Orthorhombic In4Ga4P2Sb5As from first principles

This crystal was derived from In2Ga2PAs3 (Pmm2; itself made from InGaAs2 by substitution) by replacing 83.3% of the As by Sb in an ordered pattern.

PBE: plane-wave DFT (VASP), gave the structure
PET-OMat-S: machine-learned potential, relaxed for itself

Computing times, on virtual CPUs of a shared server
Method | k-points | One run
PBE (VASP) | 5×5×5 | 2.7 min on 8 CPUs
PET-OMat-S | n/a | under 1 s on 1 CPU
One run is the wall time to compute the 16-atom cell from scratch, at fixed geometry with those k-points, plus any analysis of its bands, orbitals and charges, which differs between methods.

The formation energy's elemental references include orthorhombic P.

The crystal is orthorhombic (Fmm2). Its primitive cell in fractional coordinates:
a, b, c = 6.181, 6.181, 13.195 Å; α, β, γ = 76.57°, 76.57°, 90.47°
P 0.1934 0.6934 0.1132
P 0.6898 0.1898 0.1204
Ga 0.9873 0.4873 0.0159
Ga 0.4968 0.9968 0.0159
Ga 0.7394 0.2394 0.4996
Ga 0.261 0.761 0.4996
Sb 0.9414 0.4414 0.6172
Sb 0.3036 0.3036 0.8928
Sb 0.8036 0.8036 0.8928
Sb 0.5619 0.5619 0.3763
Sb 0.0619 0.0619 0.3763
As 0.442 0.942 0.6159
In 0.6142 0.6362 0.7496
In 0.1362 0.1142 0.7496
In 0.8885 0.879 0.2325
In 0.379 0.3885 0.2325

Formation energy (eV/atom): PBE gives −0.149, PET-OMat-S gives −0.141
Volume per atom (Å³): PBE gives 29.74, PET-OMat-S gives 29.78
Bulk modulus (GPa): PET-OMat-S gives 45

It has no band gap in PBE.

At 0 K, PET-OMat-S finds no imaginary vibration in a supercell of 64 atoms. Its PBE energy of mixing from In2Ga2PAs3 and In2Ga2PSb3 in the Pmm2 structure is +7 meV/atom.